Relaxed structures: TiWTaC3

In TiWTaC3, every Ti atom was replaced by V, Zr or Hf. Each began in the structure of TiWTaC3, and the atoms and the lattice relaxed within its symmetry.

ZrWTaC3 (P3m1), held on the lattice of TiWTaC3, relaxed in PBEsol (VASP):
{"group": "P3m1", "cell": {"a": 3.085, "c": 7.552}, "sites": [["C", "1a", 0, 0, 0.5049], ["C", "1b", "1/3", "2/3", 0.8179], ["C", "1c", "2/3", "1/3", 0.1772], ["Ta", "1b", "1/3", "2/3", 0.3402], ["W", "1c", "2/3", "1/3", 0.6632], ["Zr", "1a", 0, 0, 0.9967]]}
